Relaxed structures: ScSiGeTaO8

Biaxial strain was applied to ScSiGeTaO8 in the (001) plane. Positive strain is tensile. Indices refer to the conventional cell of the ordered crystal (I-4m2). The atoms and the rest of the lattice relaxed, so that the only stress is the imposed one.

ScSiGeTaO8 (I-4m2), +0.8% biaxial strain in the (001) plane, relaxed in r2SCAN (VASP):
{"group": "I-4m2", "cell": {"a": 6.608, "c": 6.023}, "sites": [["Ge", "2d", 0, 0.5, 0.75], ["O", "8i", 0, 0.179, 0.3135], ["O", "8i", 0, 0.302, 0.9396], ["Sc", "2c", 0, 0.5, 0.25], ["Si", "2b", 0, 0, 0.5], ["Ta", "2a", 0, 0, 0]]}

ScSiGeTaO8 (I-4m2), +0.8% biaxial strain in the (001) plane, relaxed in PBEsol (VASP):
{"group": "I-4m2", "cell": {"a": 6.604, "c": 6.012}, "sites": [["Ge", "2d", 0, 0.5, 0.75], ["O", "8i", 0, 0.1793, 0.3112], ["O", "8i", 0, 0.3026, 0.9419], ["Sc", "2c", 0, 0.5, 0.25], ["Si", "2b", 0, 0, 0.5], ["Ta", "2a", 0, 0, 0]]}

ScSiGeTaO8 (I-4m2), +1.6% biaxial strain in the (001) plane, relaxed in r2SCAN (VASP):
{"group": "I-4m2", "cell": {"a": 6.661, "c": 5.994}, "sites": [["Ge", "2d", 0, 0.5, 0.75], ["O", "8i", 0, 0.1781, 0.3128], ["O", "8i", 0, 0.3022, 0.9399], ["Sc", "2c", 0, 0.5, 0.25], ["Si", "2b", 0, 0, 0.5], ["Ta", "2a", 0, 0, 0]]}

ScSiGeTaO8 (I-4m2), +1.6% biaxial strain in the (001) plane, relaxed in PBEsol (VASP):
{"group": "I-4m2", "cell": {"a": 6.656, "c": 5.984}, "sites": [["Ge", "2d", 0, 0.5, 0.75], ["O", "8i", 0, 0.1784, 0.3106], ["O", "8i", 0, 0.3028, 0.9421], ["Sc", "2c", 0, 0.5, 0.25], ["Si", "2b", 0, 0, 0.5], ["Ta", "2a", 0, 0, 0]]}

ScSiGeTaO8 (I-4m2), +2.4% biaxial strain in the (001) plane, relaxed in r2SCAN (VASP):
{"group": "I-4m2", "cell": {"a": 6.713, "c": 5.967}, "sites": [["Ge", "2d", 0, 0.5, 0.75], ["O", "8i", 0, 0.1771, 0.3121], ["O", "8i", 0, 0.3026, 0.9402], ["Sc", "2c", 0, 0.5, 0.25], ["Si", "2b", 0, 0, 0.5], ["Ta", "2a", 0, 0, 0]]}

ScSiGeTaO8 (I-4m2), +2.4% biaxial strain in the (001) plane, relaxed in PBEsol (VASP):
{"group": "I-4m2", "cell": {"a": 6.709, "c": 5.958}, "sites": [["Ge", "2d", 0, 0.5, 0.75], ["O", "8i", 0, 0.1774, 0.31], ["O", "8i", 0, 0.3031, 0.9423], ["Sc", "2c", 0, 0.5, 0.25], ["Si", "2b", 0, 0, 0.5], ["Ta", "2a", 0, 0, 0]]}

ScSiGeTaO8 (I-4m2), +2.4% biaxial strain in the (001) plane, other dimensions held, relaxed in r2SCAN (VASP):
{"group": "I-4m2", "cell": {"a": 6.713, "c": 6.052}, "sites": [["Ge", "2d", 0, 0.5, 0.75], ["O", "8i", 0, 0.1768, 0.3124], ["O", "8i", 0, 0.3027, 0.9399], ["Sc", "2c", 0, 0.5, 0.25], ["Si", "2b", 0, 0, 0.5], ["Ta", "2a", 0, 0, 0]]}

ScSiGeTaO8 (I-4m2), +2.4% biaxial strain in the (001) plane, other dimensions held, relaxed in PBEsol (VASP):
{"group": "I-4m2", "cell": {"a": 6.709, "c": 6.043}, "sites": [["Ge", "2d", 0, 0.5, 0.75], ["O", "8i", 0, 0.1771, 0.3101], ["O", "8i", 0, 0.3033, 0.9422], ["Sc", "2c", 0, 0.5, 0.25], ["Si", "2b", 0, 0, 0.5], ["Ta", "2a", 0, 0, 0]]}
